Relaxed structures: C11H7N

Hydrostatic pressure was applied to C11H7N. The atoms and the lattice relaxed at each pressure.

C11H7N (P21), relaxed in HSE06+D3 (VASP):
{"group": "P2_1", "cell": {"a": 3.991, "b": 13.52, "c": 7.359, "beta": 100.65}, "sites": [["C", "2a", 0.0112, 0.9509, 0.2419], ["C", "2a", 0.0293, 0.496, 0.0788], ["C", "2a", 0.0307, 0.0621, 0.7842], ["C", "2a", 0.0868, 0.0173, 0.1052], ["C", "2a", 0.205, 0.1484, 0.8324], ["C", "2a", 0.2726, 0.1055, 0.1602], ["C", "2a", 0.3301, 0.172, 0.0195], ["C", "2a", 0.3722, 0.7822, 0.7468], ["C", "2a", 0.397, 0.1296, 0.3467], ["C", "2a", 0.4308, 0.7163, 0.608], ["C", "2a", 0.4874, 0.7603, 0.929], ["H", "2a", 0.064, 0.5443, 0.3595], ["H", "2a", 0.1712, 0.4286, 0.117], ["H", "2a", 0.2317, 0.8495, 0.706], ["H", "2a", 0.247, 0.2008, 0.7274], ["H", "2a", 0.3358, 0.7355, 0.465], ["H", "2a", 0.3556, 0.0784, 0.4536], ["H", "2a", 0.4404, 0.8098, 0.0373], ["N", "2a", 0.0571, 0.3973, 0.6479]]}

C11H7N (P21), relaxed in r2SCAN+D3(BJ)-ATM (our DFT code):
{"group": "P2_1", "cell": {"a": 3.884, "b": 13.513, "c": 7.326, "beta": 100.28}, "sites": [["C", "2a", 0.0044, 0.9504, 0.2424], ["C", "2a", 0.0291, 0.0619, 0.7826], ["C", "2a", 0.0336, 0.4956, 0.0801], ["C", "2a", 0.0839, 0.0169, 0.1054], ["C", "2a", 0.2072, 0.1486, 0.8309], ["C", "2a", 0.2739, 0.1055, 0.1605], ["C", "2a", 0.3343, 0.1722, 0.0186], ["C", "2a", 0.3622, 0.7826, 0.7463], ["C", "2a", 0.4004, 0.1296, 0.3476], ["C", "2a", 0.423, 0.7166, 0.6071], ["C", "2a", 0.4788, 0.7606, 0.9298], ["H", "2a", 0.0672, 0.544, 0.3615], ["H", "2a", 0.1784, 0.4281, 0.1181], ["H", "2a", 0.2191, 0.85, 0.7054], ["H", "2a", 0.2512, 0.201, 0.7255], ["H", "2a", 0.3269, 0.7358, 0.4637], ["H", "2a", 0.3556, 0.0784, 0.4548], ["H", "2a", 0.4309, 0.8103, 0.0387], ["N", "2a", 0.0669, 0.3969, 0.6467]]}

C11H7N (P21), at 1.5 GPa, relaxed in HSE06+D3 (VASP):
{"group": "P2_1", "cell": {"a": 3.754, "b": 13.209, "c": 7.151, "beta": 99.54}, "sites": [["C", "2a", 0.0124, 0.4473, 0.7521], ["C", "2a", 0.0245, 0.0606, 0.7787], ["C", "2a", 0.0413, 0.4928, 0.0807], ["C", "2a", 0.0771, 0.0144, 0.1076], ["C", "2a", 0.206, 0.1491, 0.8275], ["C", "2a", 0.2719, 0.1047, 0.1634], ["C", "2a", 0.3341, 0.1729, 0.0191], ["C", "2a", 0.3591, 0.7859, 0.7421], ["C", "2a", 0.399, 0.1292, 0.3542], ["C", "2a", 0.4232, 0.7183, 0.5997], ["C", "2a", 0.4744, 0.7632, 0.9287], ["H", "2a", 0.074, 0.5422, 0.3681], ["H", "2a", 0.1908, 0.424, 0.1194], ["H", "2a", 0.2137, 0.855, 0.7], ["H", "2a", 0.2505, 0.203, 0.7198], ["H", "2a", 0.3265, 0.7382, 0.4536], ["H", "2a", 0.3546, 0.0764, 0.4637], ["H", "2a", 0.4222, 0.814, 0.0401], ["N", "2a", 0.0959, 0.3939, 0.6386]]}

C11H7N (P21), at 1.5 GPa, relaxed in r2SCAN+D3(BJ) (our DFT code):
{"group": "P2_1", "cell": {"a": 3.666, "b": 13.182, "c": 7.119, "beta": 99.31}, "sites": [["C", "2a", 0.0162, 0.4468, 0.752], ["C", "2a", 0.0247, 0.0601, 0.7767], ["C", "2a", 0.0427, 0.492, 0.0824], ["C", "2a", 0.0765, 0.0138, 0.1074], ["C", "2a", 0.2098, 0.1492, 0.8257], ["C", "2a", 0.2751, 0.1046, 0.1634], ["C", "2a", 0.3404, 0.1731, 0.0177], ["C", "2a", 0.3498, 0.7867, 0.7416], ["C", "2a", 0.4042, 0.129, 0.3548], ["C", "2a", 0.4145, 0.7187, 0.599], ["C", "2a", 0.4659, 0.764, 0.9296], ["H", "2a", 0.0749, 0.5416, 0.3706], ["H", "2a", 0.1946, 0.4229, 0.1212], ["H", "2a", 0.2035, 0.8562, 0.6991], ["H", "2a", 0.2561, 0.2034, 0.7178], ["H", "2a", 0.3168, 0.7387, 0.4524], ["H", "2a", 0.3574, 0.0759, 0.4642], ["H", "2a", 0.4136, 0.8151, 0.0415], ["N", "2a", 0.1045, 0.3934, 0.6383]]}

C11H7N (P21), at 1.5 GPa, relaxed in r2SCAN+D3(BJ)-ATM (our DFT code):
{"group": "P2_1", "cell": {"a": 3.683, "b": 13.19, "c": 7.14, "beta": 99.39}, "sites": [["C", "2a", 0.0172, 0.4472, 0.7521], ["C", "2a", 0.0244, 0.0602, 0.7777], ["C", "2a", 0.0438, 0.4923, 0.0816], ["C", "2a", 0.0755, 0.0141, 0.1076], ["C", "2a", 0.2099, 0.1491, 0.8266], ["C", "2a", 0.2742, 0.1048, 0.1634], ["C", "2a", 0.3405, 0.173, 0.0181], ["C", "2a", 0.3487, 0.7863, 0.742], ["C", "2a", 0.4031, 0.1292, 0.3544], ["C", "2a", 0.4147, 0.7186, 0.5996], ["C", "2a", 0.4649, 0.7636, 0.9294], ["H", "2a", 0.0752, 0.5418, 0.3692], ["H", "2a", 0.196, 0.4234, 0.1202], ["H", "2a", 0.2012, 0.8555, 0.6998], ["H", "2a", 0.257, 0.203, 0.7189], ["H", "2a", 0.317, 0.7386, 0.4533], ["H", "2a", 0.3552, 0.0764, 0.4637], ["H", "2a", 0.4117, 0.8144, 0.0411], ["N", "2a", 0.1053, 0.3938, 0.6389]]}

C11H7N (P21), at 3 GPa, relaxed in HSE06+D3 (VASP):
{"group": "P2_1", "cell": {"a": 3.633, "b": 13.0, "c": 7.038, "beta": 99.11}, "sites": [["C", "2a", 0.0208, 0.0597, 0.7753], ["C", "2a", 0.0276, 0.4456, 0.749], ["C", "2a", 0.0494, 0.491, 0.0823], ["C", "2a", 0.0706, 0.0129, 0.1085], ["C", "2a", 0.2084, 0.1494, 0.8247], ["C", "2a", 0.272, 0.1044, 0.1648], ["C", "2a", 0.3394, 0.1734, 0.0183], ["C", "2a", 0.3476, 0.7879, 0.7397], ["C", "2a", 0.4012, 0.1289, 0.358], ["C", "2a", 0.4161, 0.7194, 0.5956], ["C", "2a", 0.4626, 0.7648, 0.9289], ["H", "2a", 0.0802, 0.541, 0.3734], ["H", "2a", 0.198, 0.8579, 0.6965], ["H", "2a", 0.205, 0.4214, 0.1215], ["H", "2a", 0.2561, 0.2043, 0.7158], ["H", "2a", 0.3184, 0.7397, 0.4475], ["H", "2a", 0.3535, 0.0751, 0.4685], ["H", "2a", 0.4061, 0.8161, 0.0419], ["N", "2a", 0.1218, 0.3922, 0.6343]]}

C11H7N (P21), at 3 GPa, relaxed in rVV10 (our DFT code):
{"group": "P2_1", "cell": {"a": 3.584, "b": 13.029, "c": 7.044, "beta": 98.98}, "sites": [["C", "2a", 0.0216, 0.0594, 0.7723], ["C", "2a", 0.0289, 0.4442, 0.7497], ["C", "2a", 0.0491, 0.49, 0.085], ["C", "2a", 0.0718, 0.0117, 0.1078], ["C", "2a", 0.2117, 0.1499, 0.8222], ["C", "2a", 0.2762, 0.1039, 0.1646], ["C", "2a", 0.3402, 0.789, 0.7381], ["C", "2a", 0.3446, 0.1739, 0.0171], ["C", "2a", 0.4071, 0.1283, 0.3588], ["C", "2a", 0.408, 0.7196, 0.5938], ["C", "2a", 0.4559, 0.766, 0.9291], ["H", "2a", 0.08, 0.5405, 0.3771], ["H", "2a", 0.1912, 0.8597, 0.6939], ["H", "2a", 0.2067, 0.4202, 0.125], ["H", "2a", 0.2598, 0.2055, 0.7132], ["H", "2a", 0.3096, 0.7401, 0.445], ["H", "2a", 0.3591, 0.0738, 0.4695], ["H", "2a", 0.4006, 0.8181, 0.0426], ["N", "2a", 0.1284, 0.3913, 0.6337]]}

C11H7N (P21), at 3 GPa, relaxed in r2SCAN+D3(BJ) (our DFT code):
{"group": "P2_1", "cell": {"a": 3.566, "b": 12.967, "c": 7.022, "beta": 99.01}, "sites": [["C", "2a", 0.0216, 0.0593, 0.7744], ["C", "2a", 0.0322, 0.4451, 0.749], ["C", "2a", 0.0505, 0.4904, 0.0831], ["C", "2a", 0.0701, 0.0124, 0.1089], ["C", "2a", 0.2131, 0.1496, 0.8239], ["C", "2a", 0.2758, 0.1042, 0.1655], ["C", "2a", 0.3377, 0.7885, 0.7379], ["C", "2a", 0.3459, 0.1736, 0.0183], ["C", "2a", 0.4067, 0.1286, 0.3592], ["C", "2a", 0.4069, 0.7196, 0.5938], ["C", "2a", 0.4534, 0.7655, 0.9283], ["H", "2a", 0.0803, 0.5406, 0.3746], ["H", "2a", 0.1873, 0.8589, 0.6943], ["H", "2a", 0.2085, 0.4207, 0.1225], ["H", "2a", 0.2629, 0.2046, 0.715], ["H", "2a", 0.3079, 0.7399, 0.4455], ["H", "2a", 0.3569, 0.0745, 0.4696], ["H", "2a", 0.3964, 0.8171, 0.0415], ["N", "2a", 0.1322, 0.3919, 0.6345]]}

C11H7N (P21), at 3 GPa, relaxed in r2SCAN+D3(BJ)-ATM (our DFT code):
{"group": "P2_1", "cell": {"a": 3.578, "b": 12.984, "c": 7.032, "beta": 98.99}, "sites": [["C", "2a", 0.0207, 0.0594, 0.7747], ["C", "2a", 0.0315, 0.4453, 0.7492], ["C", "2a", 0.0506, 0.4906, 0.0828], ["C", "2a", 0.0697, 0.0126, 0.1088], ["C", "2a", 0.2119, 0.1495, 0.8241], ["C", "2a", 0.2746, 0.1043, 0.1653], ["C", "2a", 0.339, 0.7883, 0.7387], ["C", "2a", 0.3445, 0.1736, 0.0182], ["C", "2a", 0.4053, 0.1287, 0.3587], ["C", "2a", 0.4086, 0.7196, 0.5945], ["C", "2a", 0.4551, 0.7652, 0.9287], ["H", "2a", 0.0813, 0.5407, 0.3739], ["H", "2a", 0.1884, 0.8585, 0.6955], ["H", "2a", 0.2078, 0.4209, 0.1219], ["H", "2a", 0.2612, 0.2044, 0.7151], ["H", "2a", 0.3098, 0.74, 0.4465], ["H", "2a", 0.3554, 0.0749, 0.4692], ["H", "2a", 0.398, 0.8167, 0.042], ["N", "2a", 0.1299, 0.392, 0.6346]]}

C11H7N (P21), at 6 GPa, relaxed in HSE06+D3 (VASP):
{"group": "P2_1", "cell": {"a": 3.472, "b": 12.742, "c": 6.898, "beta": 98.56}, "sites": [["C", "2a", 0.0165, 0.0585, 0.7703], ["C", "2a", 0.0441, 0.4434, 0.7456], ["C", "2a", 0.059, 0.4887, 0.0848], ["C", "2a", 0.0642, 0.011, 0.109], ["C", "2a", 0.2121, 0.15, 0.8202], ["C", "2a", 0.2744, 0.1038, 0.1658], ["C", "2a", 0.3317, 0.7905, 0.7367], ["C", "2a", 0.3469, 0.1741, 0.0171], ["C", "2a", 0.4033, 0.7204, 0.5904], ["C", "2a", 0.4075, 0.1281, 0.3621], ["C", "2a", 0.4468, 0.7671, 0.9294], ["H", "2a", 0.0876, 0.5394, 0.3805], ["H", "2a", 0.1792, 0.8621, 0.6919], ["H", "2a", 0.2222, 0.4182, 0.1247], ["H", "2a", 0.2634, 0.2061, 0.7098], ["H", "2a", 0.3021, 0.7412, 0.4402], ["H", "2a", 0.3571, 0.0728, 0.474], ["H", "2a", 0.3864, 0.8194, 0.0445], ["N", "2a", 0.1519, 0.3902, 0.629]]}

C11H7N (P21), at 6 GPa, relaxed in r2SCAN+D3(BJ) (our DFT code):
{"group": "P2_1", "cell": {"a": 3.427, "b": 12.72, "c": 6.888, "beta": 98.31}, "sites": [["C", "2a", 0.0177, 0.0584, 0.7706], ["C", "2a", 0.0474, 0.4426, 0.7454], ["C", "2a", 0.0583, 0.4882, 0.0846], ["C", "2a", 0.0648, 0.0103, 0.1101], ["C", "2a", 0.2154, 0.1503, 0.8205], ["C", "2a", 0.2773, 0.1036, 0.1672], ["C", "2a", 0.326, 0.7912, 0.7352], ["C", "2a", 0.3513, 0.1744, 0.0176], ["C", "2a", 0.3973, 0.7205, 0.589], ["C", "2a", 0.4113, 0.1278, 0.3635], ["C", "2a", 0.4412, 0.7677, 0.9286], ["H", "2a", 0.0869, 0.5392, 0.3803], ["H", "2a", 0.1741, 0.8631, 0.6901], ["H", "2a", 0.2223, 0.4175, 0.1245], ["H", "2a", 0.2676, 0.2067, 0.7102], ["H", "2a", 0.2959, 0.7413, 0.4387], ["H", "2a", 0.3598, 0.0721, 0.4749], ["H", "2a", 0.3812, 0.8204, 0.0439], ["N", "2a", 0.1614, 0.39, 0.6287]]}

C11H7N (P21), at 6 GPa, relaxed in r2SCAN+D3(BJ)-ATM (our DFT code):
{"group": "P2_1", "cell": {"a": 3.441, "b": 12.724, "c": 6.895, "beta": 98.41}, "sites": [["C", "2a", 0.0168, 0.0584, 0.7705], ["C", "2a", 0.0483, 0.4428, 0.7459], ["C", "2a", 0.0593, 0.4884, 0.0845], ["C", "2a", 0.0638, 0.0106, 0.1101], ["C", "2a", 0.2152, 0.1501, 0.8203], ["C", "2a", 0.2761, 0.1037, 0.167], ["C", "2a", 0.3251, 0.7909, 0.736], ["C", "2a", 0.3511, 0.1742, 0.0173], ["C", "2a", 0.398, 0.7208, 0.5896], ["C", "2a", 0.41, 0.1282, 0.3632], ["C", "2a", 0.4409, 0.7673, 0.9291], ["H", "2a", 0.0878, 0.5391, 0.3803], ["H", "2a", 0.1713, 0.8625, 0.691], ["H", "2a", 0.2237, 0.4178, 0.1243], ["H", "2a", 0.2681, 0.2062, 0.7099], ["H", "2a", 0.2971, 0.7416, 0.4394], ["H", "2a", 0.3572, 0.0727, 0.4746], ["H", "2a", 0.3794, 0.8197, 0.0444], ["N", "2a", 0.1603, 0.39, 0.6293]]}
